Crystal record: Ta5Al2C3 (R-3m)

This crystal was derived from Ti5Al2C3 (R-3m) by replacing Ti by Ta.

Structure relaxed by PBEsol in the program VASP. Relaxed separately: the machine-learned potential PET-OMat-S.

Computing times, on virtual CPUs of a shared server
Method | k-points | One run
PBEsol (VASP) | 12×12×12 | 3.3 min on 12 CPUs
r2SCAN (VASP) | 12×12×12 | 11 min on 16 CPUs
PET-OMat-S | n/a | under 1 s on 1 CPU
One run is the wall time to compute the 10-atom cell from scratch, at fixed geometry with those k-points, plus any analysis of its bands, orbitals and charges, which differs between methods.

The density of states is a broadened average over interpolated bands, and can be 20% or more from the value at the Fermi level itself. The formation energy's elemental references include diamond-cubic C.

The crystal is trigonal, R-3m (No. 166, hexagonal axes), with a = 3.074 Å, c = 49.501 Å. Its sites are C 6c (0, 0, 0.1402), 3a (0, 0, 0); Al 6c (0, 0, 0.4033); Ta 3b (0, 0, 1/2), 6c (0, 0, 0.2185), 6c (0, 0, 0.3082).

Property | PBEsol | PET-OMat-S
Formation energy (eV/atom) | −0.613 | −0.582
Volume per atom (Å³) | 13.50 | 13.88
Bulk modulus (GPa) | n/a | 205
Density of states at E_F (states/eV per atom) | 0.20 | n/a

It has no band gap in PBEsol, and the states at the Fermi level are mainly Ta d.

At 0 K, PET-OMat-S finds no imaginary vibration in a supercell of 40 atoms.